Relaxed structures: Si3N4

One point defect at a time was put into Si3N4: N vacancy (site 1 of 4); N vacancy (site 4 of 4); O interstitial. The perfect cell has 28 atoms. Its lattice was held, and the atoms relaxed.

A neutral O interstitial in Si3N4 (P31c), 28-atom cell, relaxed in PBE (VASP):
29
Lattice="0 0 5.66 7.8092 0 0 3.9046 6.763 0" pbc="T T T"
Si 1.581 0.696 0.013
N 7.802 4.578 0.828
Si 9.162 3.54 1.148
Si 6.215 3.916 1.142
Si 8.012 6.27 1.067
N 10.49 4.654 1.324
N 2.477 0.052 1.367
N 6.586 2.213 1.359
N 8.973 6.548 2.584
N 8.981 2.696 2.672
N 5.551 4.485 2.67
Si 10.535 5.638 2.742
N 7.846 0.07 2.773
Si 7.503 1.78 2.79
Si 5.582 6.237 2.819
O 8.043 5.636 3.397
N 3.903 2.258 3.661
Si 4.049 0.529 4.003
Si 2.322 2.927 3.966
Si 5.246 3.331 3.954
N 2.742 4.642 4.143
N 2.334 0.22 4.222
N 6.561 2.194 4.179
N 4.932 0.393 5.507
N 1.667 2.427 5.526
N 5.088 4.182 5.494
N 7.772 0.059 5.646
Si 6.468 1.204 5.609
Si 3.605 5.1 5.591
